Computed properties of SrCrMn2F8 (Cmmm)

The starting structure is a calculated one from the Alexandria database (agm004911721).

Method
HSE06: hybrid DFT (our DFT code), gave the structure
r2SCAN: meta-GGA DFT (our DFT code), relaxed for itself
SevenNet-l3i5: machine-learned potential, relaxed for itself

Computing times, on virtual CPUs of a shared AMD EPYC server
Method | k-points | One run
HSE06 (our DFT code) | 5×5×4 | 65 s on 6 CPUs
HSE06 (VASP) | 3×3×3 | not given
r2SCAN (our DFT code) | 5×5×4 | 58 s on 2 CPUs
MS0 (VASP) | 5×5×4 | not given
r2SCAN+rVV10 (our DFT code) | 5×5×4 | 88 s on 2 CPUs
HISS (our DFT code) | 3×3×2 | 89 s on 1 CPU
SevenNet-l3i5 | n/a | under 1 s on 1 CPU
PBEsol+DMFT (w2dynamics) | 8×8×6 | not given
One run is the wall time to compute the 12-atom cell from scratch, at fixed geometry with those k-points, plus any analysis of its bands, orbitals and charges, which differs between methods. Semilocal runs correct the energies, forces and stresses of HSE06 (VASP) for a coarse k-mesh, and a single run's time leaves them out. DMFT's k-points and times are for primitive cells, which can have fewer atoms, and one run covers its bands and all the iterations of its loop.

The formation energy's elemental references include antiferromagnetic fcc Mn. Bulk SrCrMn2F8 was computed with parallel spins. At its relaxed geometry under PBEsol, the lower of two antiparallel starts ends about 25 meV per magnetic atom lower, so the moment, gap and stability given are not the ground state's.

Structure
The crystal is orthorhombic (Cmmm). Its primitive cell in extended XYZ format, in Å:
12
Lattice="3.5291 -3.72 0 3.5291 3.72 0 0 0 6.7863" pbc="T T T"
F 3.529 -1.287 0
F 3.529 1.287 0
F 3.529 -1.356 3.393
F 3.529 1.356 3.393
F 1.393 0 1.928
F 5.665 0 4.858
F 5.665 0 1.928
F 1.393 0 4.858
Cr 0 0 3.393
Mn 3.529 0 1.786
Mn 3.529 0 5.001
Sr 0 0 0

Stability
At 0 K, PBEsol in our DFT code finds no imaginary vibration at the zone centre.

Properties
Band gap (eV): HSE06 gives 2.92, r2SCAN gives 0.96
Formation energy (eV/atom): HSE06 gives −3.124, r2SCAN gives −3.120
Spin moment per atom (μB): HSE06 gives 1.17, r2SCAN gives 1.17
Volume per atom (Å³): HSE06 gives 14.85, r2SCAN gives 14.61, SevenNet-l3i5 gives 15.18

In HSE06 the conduction edge is mainly Mn s and F s. The hybrid HISS in our DFT code disagrees on the band gap, giving 4.07 eV. Dynamical mean-field theory (PBEsol+DMFT in w2dynamics; U = 5.7 eV and J = 0.7 eV on Cr d; U = 6.8 eV and J = 0.76 eV on Mn d; a static U of 12 eV on F p) describes the paramagnet at 600 K. Such results depend on U and J, and a gap is typically 0.6 eV off. The paramagnet is an insulator, whose states are 89% Cr and Mn d just below the gap and 93% just above. It has a gap of about 4.1 eV and unscreened d moments of up to 4.9 μB.